Relaxed structures: CrRh7

One point defect at a time was put into CrRh7: Cr vacancy; O interstitial. The perfect cell has 32 atoms. Its lattice was held, and the atoms relaxed.

CrRh7 (Fm-3m), spin-polarized, relaxed in r2SCAN:
{"group": "Fm-3m", "cell": {"a": 7.589}, "sites": [["Cr", "4a", 0, 0, 0], ["Rh", "4b", 0, 0, 0.5], ["Rh", "24d", 0, 0.25, 0.25]]}

CrRh7 (Fm-3m), spin-polarized, relaxed in r2SCAN+rVV10:
{"group": "Fm-3m", "cell": {"a": 7.564}, "sites": [["Cr", "4a", 0, 0, 0], ["Rh", "4b", 0, 0, 0.5], ["Rh", "24d", 0, 0.25, 0.25]]}

A neutral Cr vacancy in CrRh7 (Fm-3m), 32-atom cell, spin-polarized, relaxed in r2SCAN:
{"group": "Pm-3m", "cell": {"a": 7.589}, "sites": [["Cr", "3c", 0, 0.5, 0.5], ["Rh", "1b", 0.5, 0.5, 0.5], ["Rh", "3d", 0, 0, 0.5], ["Rh", "12i", 0, 0.2494, 0.2494], ["Rh", "12j", 0.25, 0.25, 0.5]]}

A neutral Cr vacancy in CrRh7 (Fm-3m), 32-atom cell, spin-polarized, relaxed in PBEsol:
{"group": "Pm-3m", "cell": {"a": 7.528}, "sites": [["Cr", "3c", 0, 0.5, 0.5], ["Rh", "1b", 0.5, 0.5, 0.5], ["Rh", "3d", 0, 0, 0.5], ["Rh", "12i", 0, 0.2509, 0.2509], ["Rh", "12j", 0.2501, 0.2501, 0.5]]}

A neutral Cr vacancy in CrRh7 (Fm-3m), 32-atom cell, spin-polarized, relaxed in r2SCAN+rVV10:
{"group": "Pm-3m", "cell": {"a": 7.564}, "sites": [["Cr", "3c", 0, 0.5, 0.5], ["Rh", "1b", 0.5, 0.5, 0.5], ["Rh", "3d", 0, 0, 0.5], ["Rh", "12i", 0, 0.2491, 0.2491], ["Rh", "12j", 0.25, 0.25, 0.5]]}

A neutral O interstitial in CrRh7 (Fm-3m), 32-atom cell, spin-polarized, relaxed in r2SCAN:
{"group": "P4mm", "cell": {"a": 7.589, "c": 7.589}, "sites": [["Cr", "1a", 0, 0, 0.0055], ["Cr", "1b", 0.5, 0.5, 0.9479], ["Cr", "2c", 0, 0.5, 0.4997], ["O", "1b", 0.5, 0.5, 0.1779], ["Rh", "1a", 0, 0, 0.5044], ["Rh", "1b", 0.5, 0.5, 0.5176], ["Rh", "2c", 0, 0.5, 0.001], ["Rh", "4d", 0.2475, 0.2475, 0.505], ["Rh", "4d", 0.2485, 0.2485, 0.0021], ["Rh", "4e", 0, 0.2487, 0.2532], ["Rh", "4e", 0, 0.2488, 0.7534], ["Rh", "4f", 0.2378, 0.5, 0.2594], ["Rh", "4f", 0.2428, 0.5, 0.7507]]}

A neutral O interstitial in CrRh7 (Fm-3m), 32-atom cell, spin-polarized, relaxed in PBEsol:
{"group": "P4mm", "cell": {"a": 7.528, "c": 7.528}, "sites": [["Cr", "1a", 0, 0, 0.0032], ["Cr", "1b", 0.5, 0.5, 0.9366], ["Cr", "2c", 0, 0.5, 0.4915], ["O", "1b", 0.5, 0.5, 0.1619], ["Rh", "1a", 0, 0, 0.5065], ["Rh", "1b", 0.5, 0.5, 0.515], ["Rh", "2c", 0, 0.5, 0.0044], ["Rh", "4d", 0.2476, 0.2476, 0.5059], ["Rh", "4d", 0.248, 0.248, 0.0036], ["Rh", "4e", 0, 0.2473, 0.2541], ["Rh", "4e", 0, 0.2497, 0.7534], ["Rh", "4f", 0.2384, 0.5, 0.2632], ["Rh", "4f", 0.2419, 0.5, 0.7535]]}

A neutral O interstitial in CrRh7 (Fm-3m), 32-atom cell, spin-polarized, relaxed in r2SCAN+rVV10:
{"group": "P4mm", "cell": {"a": 7.564, "c": 7.564}, "sites": [["Cr", "1a", 0, 0, 0.0054], ["Cr", "1b", 0.5, 0.5, 0.9477], ["Cr", "2c", 0, 0.5, 0.4997], ["O", "1b", 0.5, 0.5, 0.178], ["Rh", "1a", 0, 0, 0.5044], ["Rh", "1b", 0.5, 0.5, 0.5171], ["Rh", "2c", 0, 0.5, 0.0011], ["Rh", "4d", 0.2475, 0.2475, 0.505], ["Rh", "4d", 0.2487, 0.2487, 0.0022], ["Rh", "4e", 0, 0.2486, 0.2531], ["Rh", "4e", 0, 0.2488, 0.7535], ["Rh", "4f", 0.2378, 0.5, 0.2595], ["Rh", "4f", 0.2428, 0.5, 0.7507]]}
